Tetragonal NbVF6 from first principles

The starting structure is a calculated one from the Materials Cloud three-dimensional crystals database, as copied in the data set Massive Atomic Diversity.

Method
We optimised the atoms and lattice with plane-wave PBEsol in GPAW, keeping the symmetry. We then ran r2SCAN (VASP) on the result. For comparison we relaxed it with the machine-learned potential MACE-MPA-0.

Computing times, on virtual CPUs of a shared AMD EPYC server
Method | k-points | One run
PBEsol (GPAW) | 6×6×4 | 6.8 min on 8 CPUs
r2SCAN (VASP) | 6×6×4 | not given
HSE06 (VASP) | 3×3×2 | not given
MACE-MPA-0 | n/a | under 1 s on 1 CPU
One run is the wall time to compute the 16-atom cell from scratch, at fixed geometry with those k-points, plus any analysis of its bands, orbitals and charges, which differs between methods.

The relaxed crystal lies within 0.1 Å of the higher symmetry Fm-3m. In a test of crystals so near a higher symmetry, about one in twenty had stopped over 1 meV per atom short of its minimum. The density of states is a broadened average over interpolated bands, and can be 20% or more from the value at the Fermi level itself. Bulk NbVF6 was computed with one antiparallel order, which can lower its symmetry. At its relaxed geometry under PBEsol, the parallel order ends about 50 meV per magnetic atom higher, and no other order was tried. The k-mesh alone can make changes of about 3% in the density of states, so its trend here is hardly resolved.

Structure
The crystal is tetragonal (I4/mmm). Its 16-atom cell in POSCAR format:
NbVF6
1.0
0 -3.993 3.993
0 3.993 3.993
-7.9284 0 0
F V Nb
12 2 2
Direct
0 0 0.7506
0 0 0.2494
0.75 0.25 0.5
0.25 0.75 0.5
0.25 0.25 0.5
0.75 0.75 0.5
0.5 0.5 0.2506
0.5 0.5 0.7494
0.25 0.75 0
0.75 0.25 0
0.75 0.75 0
0.25 0.25 0
0 0 0.5
0.5 0.5 0
0 0 0
0.5 0.5 0.5

Stability
At 0 K, MACE-MPA-0 finds it unstable, with imaginary vibration at the zone centre (down to 31i cm⁻¹).

Properties
Band gap (eV): PBEsol gives 0.00, r2SCAN gives 0.41
Formation energy (eV/atom): PBEsol gives −2.790
Volume per atom (Å³): PBEsol gives 15.80, MACE-MPA-0 gives 17.04
Density of states within 0.4 eV of E_F (states/eV per atom): PBEsol gives 0.51

It has no band gap in PBEsol, and the states at the Fermi level are mainly Nb d. PBEsol+DMFT in the program w2dynamics has no result, as its self-consistent loop didn't settle.

Experiment
A sample of this composition has been made, with a cell that fits R-3 (Goubard et al., 1998).